Relaxed structures: SnGe2N4

Biaxial strain was applied to SnGe2N4 in the (001) plane. Positive strain is tensile. The atoms and the rest of the lattice relaxed, so that the only stress is the imposed one.

SnGe2N4 (Imma), -2% biaxial strain in the (001) plane, relaxed in PBEsol:
{"group": "Imma", "cell": {"a": 5.889, "b": 5.929, "c": 8.648}, "sites": [["Ge", "4d", 0.25, 0.25, 0.75], ["Ge", "4e", 0, 0.25, 0.1204], ["N", "8h", 0, 0.0163, 0.749], ["N", "8i", 0.2485, 0.25, 0.9853], ["Sn", "4b", 0, 0, 0.5]]}

SnGe2N4 (Imma), -1% biaxial strain in the (001) plane, relaxed in PBEsol:
{"group": "Imma", "cell": {"a": 5.95, "b": 5.99, "c": 8.577}, "sites": [["Ge", "4d", 0.25, 0.25, 0.75], ["Ge", "4e", 0, 0.25, 0.1199], ["N", "8h", 0, 0.0174, 0.7502], ["N", "8i", 0.2496, 0.25, 0.5138], ["Sn", "4b", 0, 0, 0.5]]}

SnGe2N4 (Imma), +1% biaxial strain in the (001) plane, relaxed in PBEsol:
{"group": "Imma", "cell": {"a": 6.07, "b": 6.111, "c": 8.433}, "sites": [["Ge", "4d", 0.25, 0.25, 0.75], ["Ge", "4e", 0, 0.25, 0.1189], ["N", "8h", 0, 0.0194, 0.7528], ["N", "8i", 0.246, 0.25, 0.5121], ["Sn", "4b", 0, 0, 0.5]]}

SnGe2N4 (Imma), +2% biaxial strain in the (001) plane, relaxed in PBEsol:
{"group": "Imma", "cell": {"a": 6.13, "b": 6.171, "c": 8.363}, "sites": [["Ge", "4d", 0.25, 0.25, 0.75], ["Ge", "4e", 0, 0.25, 0.1184], ["N", "8h", 0, 0.0201, 0.7541], ["N", "8i", 0.2444, 0.25, 0.5114], ["Sn", "4b", 0, 0, 0.5]]}

SnGe2N4 (Imma), +2% biaxial strain in the (001) plane, other dimensions held, relaxed in PBEsol:
{"group": "Imma", "cell": {"a": 6.13, "b": 6.171, "c": 8.505}, "sites": [["Ge", "4d", 0.25, 0.25, 0.75], ["Ge", "4e", 0, 0.25, 0.1184], ["N", "8h", 0, 0.0199, 0.7522], ["N", "8i", 0.2454, 0.25, 0.5123], ["Sn", "4b", 0, 0, 0.5]]}
